Relaxed structures: CoNi4Al5

Hydrostatic pressure was applied to CoNi4Al5. The atoms and the lattice relaxed at each pressure.

CoNi4Al5 (P3m1), spin-polarized, relaxed in r2SCAN (doubtful):
{"group": "P3m1", "cell": {"a": 2.707, "c": 19.769}, "sites": [["Al", "1a", 0, 0, 0.1626], ["Al", "1a", 0, 0, 0.757], ["Al", "1c", "2/3", "1/3", 0.0437], ["Al", "1c", "2/3", "1/3", 0.447], ["Al", "1c", "2/3", "1/3", 0.6383], ["Co", "1a", 0, 0, 0.9487], ["Ni", "1a", 0, 0, 0.3531], ["Ni", "1a", 0, 0, 0.5437], ["Ni", "1c", "2/3", "1/3", 0.2551], ["Ni", "1c", "2/3", "1/3", 0.8507]]}

CoNi4Al5 (P3m1), at 2 GPa, spin-polarized, relaxed in PBEsol:
{"group": "P3m1", "cell": {"a": 2.696, "c": 19.557}, "sites": [["Al", "1a", 0, 0, 0.1614], ["Al", "1a", 0, 0, 0.758], ["Al", "1c", "2/3", "1/3", 0.0427], ["Al", "1c", "2/3", "1/3", 0.4469], ["Al", "1c", "2/3", "1/3", 0.6391], ["Co", "1a", 0, 0, 0.9488], ["Ni", "1a", 0, 0, 0.3525], ["Ni", "1a", 0, 0, 0.544], ["Ni", "1c", "2/3", "1/3", 0.2543], ["Ni", "1c", "2/3", "1/3", 0.8522]]}

CoNi4Al5 (P3m1), at 4 GPa, spin-polarized, relaxed in PBEsol:
{"group": "P3m1", "cell": {"a": 2.683, "c": 19.495}, "sites": [["Al", "1a", 0, 0, 0.1612], ["Al", "1a", 0, 0, 0.7578], ["Al", "1c", "2/3", "1/3", 0.0429], ["Al", "1c", "2/3", "1/3", 0.447], ["Al", "1c", "2/3", "1/3", 0.6394], ["Co", "1a", 0, 0, 0.9489], ["Ni", "1a", 0, 0, 0.3524], ["Ni", "1a", 0, 0, 0.5441], ["Ni", "1c", "2/3", "1/3", 0.2542], ["Ni", "1c", "2/3", "1/3", 0.8521]]}

CoNi4Al5 (P3m1), at 4 GPa, spin-polarized, relaxed in r2SCAN (doubtful):
{"group": "P3m1", "cell": {"a": 2.681, "c": 19.629}, "sites": [["Al", "1a", 0, 0, 0.162], ["Al", "1a", 0, 0, 0.7567], ["Al", "1c", "2/3", "1/3", 0.0439], ["Al", "1c", "2/3", "1/3", 0.4472], ["Al", "1c", "2/3", "1/3", 0.6389], ["Co", "1a", 0, 0, 0.9488], ["Ni", "1a", 0, 0, 0.3529], ["Ni", "1a", 0, 0, 0.544], ["Ni", "1c", "2/3", "1/3", 0.2548], ["Ni", "1c", "2/3", "1/3", 0.8507]]}

CoNi4Al5 (P3m1), at 8 GPa, spin-polarized, relaxed in PBEsol:
{"group": "P3m1", "cell": {"a": 2.659, "c": 19.379}, "sites": [["Al", "1a", 0, 0, 0.1606], ["Al", "1a", 0, 0, 0.7575], ["Al", "1c", "2/3", "1/3", 0.0432], ["Al", "1c", "2/3", "1/3", 0.4471], ["Al", "1c", "2/3", "1/3", 0.6398], ["Co", "1a", 0, 0, 0.949], ["Ni", "1a", 0, 0, 0.3524], ["Ni", "1a", 0, 0, 0.5444], ["Ni", "1c", "2/3", "1/3", 0.254], ["Ni", "1c", "2/3", "1/3", 0.852]]}

CoNi4Al5 (P3m1), at 8 GPa, spin-polarized, relaxed in r2SCAN (doubtful):
{"group": "P3m1", "cell": {"a": 2.658, "c": 19.502}, "sites": [["Al", "1a", 0, 0, 0.1615], ["Al", "1a", 0, 0, 0.7565], ["Al", "1c", "2/3", "1/3", 0.0441], ["Al", "1c", "2/3", "1/3", 0.4473], ["Al", "1c", "2/3", "1/3", 0.6393], ["Co", "1a", 0, 0, 0.9488], ["Ni", "1a", 0, 0, 0.3528], ["Ni", "1a", 0, 0, 0.5443], ["Ni", "1c", "2/3", "1/3", 0.2546], ["Ni", "1c", "2/3", "1/3", 0.8508]]}
